Relaxed structures: LiSiNO

In LiSiNO, one Li atom in 8 was replaced by Mn or Cd. All runs used one cell of 32 atoms, in which the atoms and the lattice relaxed.

Mn substituting for Li in LiSiNO (Pca21), 1 in 8, spin-polarized, relaxed in PBE:
32
Lattice="-5.2622 0.0445 -4.8403 5.2333 -0.0087 -4.8084 0.0469 -6.4401 4.8483" pbc="T T T"
Si -0.447 -0.774 -7.168
O 0.208 -2.192 -6.765
N -2.066 -0.552 -6.492
Li 0.482 -2.475 -4.831
Si 3.05 -0.785 -4.757
Si 0.452 -5.675 -4.713
Si -2.179 -0.72 -4.738
O 2.391 -2.217 -4.43
O -0.198 -4.236 -4.343
O -2.832 -2.164 -4.342
N 4.666 -0.605 -4.081
N -0.559 -0.465 -4.108
Li 2.08 -2.428 -2.502
Li -0.519 -3.923 -2.41
Si -0.426 -0.723 -2.371
Si -3.004 -5.661 -2.271
Si 2.212 -5.603 -2.289
Li -3.122 -2.459 -2.349
O 2.919 -4.126 -2.172
O 0.183 -2.178 -1.998
O -2.386 -4.214 -1.911
N 0.574 -5.876 -1.701
N -2.041 -0.468 -1.683
Mn 2.888 -4.141 -0.071
Si 0.545 -5.576 0.039
Li 0.49 -2.441 -0.032
Li -2.079 -3.952 0.074
O -0.151 -4.176 0.469
N -3.168 -5.883 0.755
N 2.107 -5.948 0.83
Li -0.412 -3.936 2.367
N 0.629 -5.896 3.19

Cd substituting for Li in LiSiNO (Pca21), 1 in 8, spin-polarized, relaxed in PBE:
32
Lattice="-5.3128 0.0119 -4.8449 5.2894 -0.0695 -4.8195 0.0609 -6.5651 4.794" pbc="T T T"
Si -0.455 -0.825 -7.178
O 0.154 -2.293 -6.844
N -2.077 -0.587 -6.502
Li 0.588 -2.57 -4.912
Si 0.505 -5.842 -4.783
Si -2.236 -0.795 -4.758
Si 3.075 -0.804 -4.77
O 2.492 -2.284 -4.49
O -2.986 -2.151 -4.275
O 0.21 -4.332 -4.244
N -0.619 -0.566 -4.09
N 4.677 -0.54 -4.069
Li 2.027 -2.608 -2.604
Si 2.247 -5.857 -2.45
Si -3.045 -5.842 -2.353
O 2.832 -4.342 -2.388
Li -3.182 -2.566 -2.359
Li -0.451 -4.053 -2.334
Si -0.446 -0.761 -2.336
O -2.423 -4.383 -2.004
O 0.156 -2.217 -1.957
N 0.654 -6.112 -1.707
N -2.058 -0.454 -1.684
Cd 3.279 -4.069 -0.053
Si 0.469 -5.85 0.03
Li 0.491 -2.545 -0.028
Li -2.164 -4.068 0.069
O -0.123 -4.373 0.35
N -3.183 -6.09 0.653
N 2.052 -6.167 0.762
Li -0.49 -3.992 2.248
N 0.633 -6.028 3.134
